Relaxed structures: LaAg3Al2

In LaAg3Al2, one Al atom in 12 was replaced by Si or Pb. All runs used one cell of 36 atoms, in which the atoms and the lattice relaxed.

LaAg3Al2 (P6/mmm), relaxed in HSE06:
{"group": "P6/mmm", "cell": {"a": 5.757, "c": 4.276}, "sites": [["Ag", "3g", 0, 0.5, 0.5], ["Al", "2c", "1/3", "2/3", 0], ["La", "1a", 0, 0, 0]]}

LaAg3Al2 (P6/mmm), relaxed in HSE12:
{"group": "P6/mmm", "cell": {"a": 5.754, "c": 4.278}, "sites": [["Ag", "3g", 0, 0.5, 0.5], ["Al", "2c", "1/3", "2/3", 0], ["La", "1a", 0, 0, 0]]}

Si substituting for Al in LaAg3Al2 (P6/mmm), 1 in 12, relaxed in r2SCAN:
{"group": "R32", "cell": {"a": 9.955, "c": 25.416}, "sites": [["Ag", "18f", 0.0001, 0.1674, 0.9179], ["Ag", "18f", 0.0006, 0.1665, 0.2493], ["Ag", "18f", 0.0008, 0.1667, 0.4169], ["Al", "3b", 0, 0, 0.5], ["Al", "6c", 0, 0, 0.1656], ["Al", "6c", 0, 0, 0.333], ["Al", "9d", 0, 0.3494, 0], ["Al", "9e", 0, 0.3348, 0.5], ["La", "9d", 0, 0.68, 0], ["La", "9e", 0, 0.6678, 0.5], ["Si", "3a", 0, 0, 0]]}

Si substituting for Al in LaAg3Al2 (P6/mmm), 1 in 12, relaxed in PBEsol:
{"group": "R32", "cell": {"a": 9.852, "c": 25.245}, "sites": [["Ag", "18f", 0, 0.1663, 0.2507], ["Ag", "18f", 0, 0.1671, 0.5819], ["Ag", "18f", 0.0001, 0.1665, 0.9169], ["Al", "3a", 0, 0, 0], ["Al", "6c", 0, 0, 0.167], ["Al", "6c", 0, 0, 0.3344], ["Al", "9d", 0, 0.3348, 0], ["Al", "9e", 0, 0.3469, 0.5], ["La", "9d", 0, 0.6676, 0], ["La", "9e", 0, 0.6785, 0.5], ["Si", "3b", 0, 0, 0.5]]}

Si substituting for Al in LaAg3Al2 (P6/mmm), 1 in 12, relaxed in HSE06:
{"group": "R32", "cell": {"a": 9.984, "c": 25.524}, "sites": [["Ag", "18f", 0.0002, 0.1673, 0.918], ["Ag", "18f", 0.0006, 0.1666, 0.2493], ["Ag", "18f", 0.0009, 0.1668, 0.4169], ["Al", "3b", 0, 0, 0.5], ["Al", "6c", 0, 0, 0.1656], ["Al", "6c", 0, 0, 0.3329], ["Al", "9d", 0, 0.3489, 0], ["Al", "9e", 0, 0.3352, 0.5], ["La", "9d", 0, 0.68, 0], ["La", "9e", 0, 0.668, 0.5], ["Si", "3a", 0, 0, 0]]}

Si substituting for Al in LaAg3Al2 (P6/mmm), 1 in 12, relaxed in HSE12:
{"group": "R32", "cell": {"a": 9.978, "c": 25.532}, "sites": [["Ag", "18f", 0.0002, 0.1673, 0.9181], ["Ag", "18f", 0.0006, 0.1666, 0.2493], ["Ag", "18f", 0.0009, 0.1668, 0.4169], ["Al", "3b", 0, 0, 0.5], ["Al", "6c", 0, 0, 0.1657], ["Al", "6c", 0, 0, 0.3329], ["Al", "9d", 0, 0.3486, 0], ["Al", "9e", 0, 0.3354, 0.5], ["La", "9d", 0, 0.6796, 0], ["La", "9e", 0, 0.6682, 0.5], ["Si", "3a", 0, 0, 0]]}

Pb substituting for Al in LaAg3Al2 (P6/mmm), 1 in 12, relaxed in r2SCAN:
{"group": "R32", "cell": {"a": 10.0, "c": 25.727}, "sites": [["Ag", "18f", 0.0005, 0.1719, 0.5886], ["Ag", "18f", 0.0012, 0.1661, 0.9161], ["Ag", "18f", 0.0017, 0.1675, 0.7505], ["Al", "3a", 0, 0, 0], ["Al", "6c", 0, 0, 0.1669], ["Al", "6c", 0, 0, 0.3313], ["Al", "9d", 0, 0.3264, 0], ["Al", "9e", 0, 0.3373, 0.5], ["La", "9d", 0, 0.6648, 0], ["La", "9e", 0, 0.6648, 0.5], ["Pb", "3b", 0, 0, 0.5]]}

Pb substituting for Al in LaAg3Al2 (P6/mmm), 1 in 12, relaxed in PBEsol:
{"group": "R32", "cell": {"a": 9.895, "c": 25.56}, "sites": [["Ag", "18f", 0.0004, 0.1714, 0.5886], ["Ag", "18f", 0.0008, 0.1661, 0.9161], ["Ag", "18f", 0.0013, 0.1674, 0.7507], ["Al", "3a", 0, 0, 0], ["Al", "6c", 0, 0, 0.1669], ["Al", "6c", 0, 0, 0.3312], ["Al", "9d", 0, 0.3268, 0], ["Al", "9e", 0, 0.3353, 0.5], ["La", "9d", 0, 0.6649, 0], ["La", "9e", 0, 0.6638, 0.5], ["Pb", "3b", 0, 0, 0.5]]}

Pb substituting for Al in LaAg3Al2 (P6/mmm), 1 in 12, relaxed in HSE06:
{"group": "R32", "cell": {"a": 10.029, "c": 25.835}, "sites": [["Ag", "18f", 0.0004, 0.1714, 0.5884], ["Ag", "18f", 0.0008, 0.1661, 0.9162], ["Ag", "18f", 0.0012, 0.1673, 0.7507], ["Al", "3a", 0, 0, 0], ["Al", "6c", 0, 0, 0.1668], ["Al", "6c", 0, 0, 0.3311], ["Al", "9d", 0, 0.3275, 0], ["Al", "9e", 0, 0.3362, 0.5], ["La", "9d", 0, 0.6653, 0], ["La", "9e", 0, 0.6639, 0.5], ["Pb", "3b", 0, 0, 0.5]]}

Pb substituting for Al in LaAg3Al2 (P6/mmm), 1 in 12, relaxed in HSE12:
{"group": "R32", "cell": {"a": 10.024, "c": 25.838}, "sites": [["Ag", "18f", 0.0003, 0.1713, 0.0882], ["Ag", "18f", 0.0008, 0.1661, 0.4162], ["Ag", "18f", 0.0011, 0.1672, 0.2507], ["Al", "3b", 0, 0, 0.5], ["Al", "6c", 0, 0, 0.1689], ["Al", "6c", 0, 0, 0.3332], ["Al", "9d", 0, 0.3364, 0], ["Al", "9e", 0, 0.328, 0.5], ["La", "9d", 0, 0.6639, 0], ["La", "9e", 0, 0.6655, 0.5], ["Pb", "3a", 0, 0, 0]]}
